Computed properties of In6As5Sb (P-4m2)

In6As5Sb was built from Al6As5Sb (P-4m2; itself made from AlAs by substitution) by replacing Al by In.

How was it computed?
Our DFT code relaxed the cell in r2SCAN, with our DFT code's soft PAW datasets, plane waves to 500 eV, Gaussian smearing of 0.02 eV. That geometry also served for the hybrid HSE06 (our DFT code).

Computing times, on virtual CPUs of a shared AMD EPYC server
Method | k-points | One run
r2SCAN (our DFT code) | 6×6×2 | 94 s on 1 CPU
r2SCAN+D3(BJ)-ATM (our DFT code) | 6×6×2 | 56 s on 1 CPU
TASK (GPAW) | 6×6×2 | not given
B3PW91 (VASP) | 3×3×1 | not given
HSE06 (our DFT code) | 4×4×1 | 65 s on 2 CPUs
One run is the wall time to compute the 12-atom cell from scratch, at fixed geometry with those k-points, plus any analysis of its bands, orbitals and charges, which differs between methods. Semilocal runs correct the energies, forces and stresses of HSE06 (our DFT code) for a coarse k-mesh, and a single run's time leaves them out.

Spin-orbit coupling is left out of the properties listed below, though the crystal holds Sb. For the thermal conductivity, force constants were fitted to randomly displaced supercells, with k-meshes of their own, for the phonons' Boltzmann equation with three-phonon, four-phonon and isotope scattering. The crystal is perfect, ordered and at its 0 K volume, and conduction and scattering by electrons are left out. With r2SCAN or PBEsol, half of about 90 measured crystals came within a fifth and nine in ten within a factor of 2, not counting the softest and most anharmonic, for which no value is given. Where a gap was too narrow for Born charges, long-range dipole forces are left out, which in tests changed a value by up to about 10%. A random alloy can conduct several times less than an ordered one, and tens of times less if its masses differ widely. A learned potential lacks long-range dipole forces, and is typically 10 to 25% from DFT. The HSE06 k-mesh is coarse, which can put its gap about 0.1 eV off.

Where are the atoms?
The crystal is tetragonal (P-4m2). Its primitive cell in JSON:
{"lattice_angstrom": [[4.3781, 0.0, 0.0], [0.0, 4.3781, 0.0], [0.0, 0.0, 18.5227]], "species": ["In", "In", "In", "In", "In", "In", "As", "As", "As", "As", "As", "Sb"], "fractional": [[0.5, 0.0, 0.5812], [0.0, 0.5, 0.7436], [0.5, 0.0, 0.9066], [0.0, 0.5, 0.0934], [0.5, 0.0, 0.2564], [0.0, 0.5, 0.4188], [0.5, 0.5, 0.6625], [0.0, 0.0, 0.8251], [0.0, 0.0, 0.1749], [0.5, 0.5, 0.3375], [0.0, 0.0, 0.5], [0.5, 0.5, 0.0]]}

What is known of its stability?
At 0 K, r2SCAN finds no imaginary vibration at the zone centre.

What does the calculation predict?
Method | Band gap (eV) | Formation energy (eV/atom) | Volume per atom (Å³) | Mean lattice thermal conductivity at 300 K (W/(m K))
r2SCAN | 0.00 | −0.354 | 29.59 | 14.2
HSE06 | 0.19 | n/a | n/a | n/a

It has no band gap in r2SCAN. PBEsol in our DFT code disagrees on the formation energy, giving −0.162 eV/atom. Local-orbital LDA in the program SIESTA disagrees on the formation energy, giving −0.185 eV/atom.